Rb3K2AuSb2 (R-3m)

This crystal was built from Rb3K2AgSb2 (R-3m) by replacing Ag by Au.

r2SCAN: meta-GGA DFT (our DFT code), gave the structure
G0W0@HSE06: many-body GW (VASP), at the r2SCAN geometry
PBEsol: plane-wave DFT (our DFT code), relaxed for itself
r2SCAN+SOC: meta-GGA DFT (our DFT code), relaxed for itself

Computing times, on virtual CPUs of a shared AMD EPYC server
Method | k-points | One run
r2SCAN (our DFT code) | 7×7×7 | 2 min on 1 CPU
PBEsol (our DFT code) | 7×7×7 | 65 s on 1 CPU
r2SCAN+SOC (our DFT code) | 7×7×7 | 1.8 min on 2 CPUs
DD-RSH-CAM+SOC (our DFT code) | 4×4×4 | 3.4 min on 8 CPUs
HSE06 (our DFT code) | 7×7×7 | 47 s on 16 CPUs
G0W0@HSE06 (VASP) | 2×2×2 | not given
evGW0@r2SCAN (VASP) | 2×2×2 | not given
One run is the wall time to compute the 8-atom cell from scratch, at fixed geometry with those k-points, plus any analysis of its bands, orbitals and charges, which differs between methods. One run of DD-RSH-CAM+SOC (our DFT code) leaves out the run for its permittivity.

The G0W0@HSE06 gap is rough, as its basis and k-mesh aren't fully converged.

The crystal is trigonal, R-3m (No. 166, hexagonal axes), with a = 6.075 Å, c = 29.104 Å. Its sites are K 6c (0, 0, 0.2843); Rb 3a (0, 0, 0), 6c (0, 0, 0.1356); Au 3b (0, 0, 1/2); Sb 6c (0, 0, 0.4085).

Band gap (eV): r2SCAN gives 1.34, G0W0@HSE06 gives 1.96, PBEsol gives 0.90, r2SCAN+SOC gives 1.17
Formation energy (eV/atom): r2SCAN gives −0.609, PBEsol gives −0.456, r2SCAN+SOC gives −0.606
Volume per atom (Å³): r2SCAN gives 38.76, PBEsol gives 37.63, r2SCAN+SOC gives 38.69
Harmonic-mean electron mass (m_e): r2SCAN gives 0.216, PBEsol gives 0.188, r2SCAN+SOC gives 0.220
Harmonic-mean hole mass (m_e): r2SCAN gives 0.94, r2SCAN+SOC gives 0.83

In r2SCAN the gap is indirect; the valence edge is mainly Sb p; the conduction edge is mainly Rb s, Sb s and K s. The self-consistent evGW0@r2SCAN in the program VASP gives a band gap of 1.96 eV. LMBJ in the program VASP has no result, as it failed a test of convergence.

At 0 K, the machine-learned potential PET-OMAD-S finds no imaginary vibration in a supercell of 32 atoms.